Relaxed structures: Fe3CoNi

Films of Fe3CoNi with (110) faces were cut to different thicknesses. Each has the bulk's composition, and bare surfaces. The in-plane lattice was held at the bulk's, and all atoms relaxed.

The (110) surface of Fe3CoNi (P4mm), 3.5 Å film, spin-polarized, relaxed in PBEsol:
20
Lattice="17.856 0 0 0 3.4682 0 0 0 14.7339" pbc="T T F"
Fe 5.488 1.734 6.383
Fe 8.742 1.734 6.445
Co 3.875 0 6.475
Co 7.103 0 6.473
Fe 2.174 1.734 6.526
Fe 12.302 1.734 6.53
Fe 0.129 0 6.608
Ni 10.496 0 6.564
Ni 14.101 0 6.576
Fe 15.942 1.734 6.575
Fe 0.129 1.734 8.125
Fe 2.174 0 8.207
Fe 12.302 0 8.203
Fe 15.942 0 8.159
Ni 10.496 1.734 8.169
Ni 14.101 1.734 8.158
Fe 8.742 0 8.289
Co 3.875 1.734 8.259
Co 7.103 1.734 8.261
Fe 5.488 0 8.351

The (110) surface of Fe3CoNi (P4mm), 5.2 Å film, spin-polarized, relaxed in PBEsol:
30
Lattice="17.856 0 0 0 3.4682 0 0 0 16.4678" pbc="T T F"
Fe 5.439 1.734 6.296
Co 3.781 0 6.437
Co 7.09 0 6.424
Ni 10.586 0 6.539
Fe 2.109 1.734 6.525
Fe 8.762 1.734 6.483
Fe 12.368 1.734 6.521
Fe 0.07 0 6.626
Ni 14.166 0 6.559
Fe 15.979 1.734 6.577
Fe 2.043 0 8.234
Fe 5.441 0 8.234
Fe 8.817 0 8.234
Fe 12.367 0 8.234
Fe 15.97 0 8.234
Fe 0.099 1.734 8.234
Co 3.827 1.734 8.234
Co 7.06 1.734 8.234
Ni 10.581 1.734 8.234
Ni 14.151 1.734 8.234
Fe 0.07 0 9.842
Ni 10.586 0 9.929
Ni 14.166 0 9.909
Fe 2.109 1.734 9.943
Fe 12.368 1.734 9.947
Fe 15.979 1.734 9.891
Co 3.781 0 10.031
Co 7.09 0 10.044
Fe 8.762 1.734 9.985
Fe 5.439 1.734 10.172

The (110) surface of Fe3CoNi (P4mm), 6.9 Å film, spin-polarized, relaxed in PBEsol:
40
Lattice="17.856 0 0 0 3.4682 0 0 0 18.2017" pbc="T T F"
Co 3.686 0 6.432
Co 7.114 0 6.436
Fe 5.41 1.734 6.382
Ni 10.623 0 6.532
Fe 2.027 1.734 6.451
Fe 8.812 1.734 6.468
Fe 12.417 1.734 6.484
Fe 15.98 1.734 6.547
Ni 14.202 0 6.555
Fe 0.094 0 6.651
Fe 1.977 0 8.232
Fe 5.411 0 8.202
Fe 8.876 0 8.23
Fe 12.406 0 8.209
Fe 15.967 0 8.236
Co 3.712 1.734 8.211
Co 7.126 1.734 8.218
Ni 10.638 1.734 8.217
Ni 14.177 1.734 8.231
Fe 0.049 1.734 8.262
Fe 0.049 0 9.94
Co 3.712 0 9.99
Co 7.126 0 9.984
Ni 10.638 0 9.985
Ni 14.177 0 9.97
Fe 1.977 1.734 9.969
Fe 5.411 1.734 9.999
Fe 8.876 1.734 9.972
Fe 12.406 1.734 9.993
Fe 15.967 1.734 9.966
Fe 0.094 1.734 11.55
Ni 14.202 1.734 11.647
Fe 8.812 0 11.734
Fe 12.417 0 11.717
Fe 15.98 0 11.655
Ni 10.623 1.734 11.67
Fe 2.027 0 11.751
Fe 5.41 0 11.819
Co 3.686 1.734 11.77
Co 7.114 1.734 11.766
